Crystal record: LiMgAu8Zn2Ga4 (I4/mmm)

LiMgAu8Zn2Ga4 was built from MgRh4ZnGa2 (P4/mmm) by rearranging the Mg and Ga atoms into a pattern of space group P4/mmm, then replacing 50% of the Mg by Li in an ordered pattern, then replacing Rh by Au.

The geometry is from r2SCAN (VASP, 520 eV cutoff) under symmetry constraints. Values from PBEsol (GPAW) and the machine-learned potential MACE-MPA-0 follow a separate relaxation.

Computing times, on virtual CPUs of a shared Intel Xeon server
Method | k-points | One run
r2SCAN (VASP) | 6×6×6 | not given
r2SCAN (GPAW) | 6×6×6 | 7.8 min on 8 CPUs
PBEsol (GPAW) | 6×6×6 | 2.9 min on 8 CPUs
TM (VASP) | 6×6×6 | not given
MACE-MPA-0 | n/a | under 1 s on 1 CPU
One run is the wall time to compute the 16-atom cell from scratch, at fixed geometry with those k-points, plus any analysis of its bands, orbitals and charges, which differs between methods.

The density of states is a broadened average over interpolated bands, and can be 20% or more from the value at the Fermi level itself.

The crystal is tetragonal (I4/mmm). Its primitive cell in POSCAR format:
LiMgAu8Zn2Ga4
1.0
-4.4271 4.4271 0
4.4271 4.4271 0
4.4271 0 -6.6327
Ga Zn Li Mg Au
4 2 1 1 8
Direct
0 0 0
0.5 0.5 0
0.75 0.25 0.5
0.25 0.75 0.5
0.7461 0.7539 0.4922
0.2539 0.2461 0.5078
0 0.5 0
0.5 0 0
0.1188 0.3812 0.7471
0.6283 0.8717 0.7471
0.8812 0.6188 0.2529
0.3717 0.1283 0.2529
0.6283 0.3812 0.7471
0.1188 0.8717 0.7471
0.3717 0.6188 0.2529
0.8812 0.1283 0.2529

Property | Method and value
Formation energy (eV/atom) | r2SCAN gives −0.257, PBEsol gives −0.305, MACE-MPA-0 gives −0.270
Volume per atom (Å³) | r2SCAN gives 16.25, PBEsol gives 16.06, MACE-MPA-0 gives 16.93
Density of states within 0.4 eV of E_F (states/eV per atom) | r2SCAN gives 0.25, PBEsol gives 0.25

It has no band gap in r2SCAN.

At 0 K, MACE-MPA-0 finds almost no stiffness against one strain.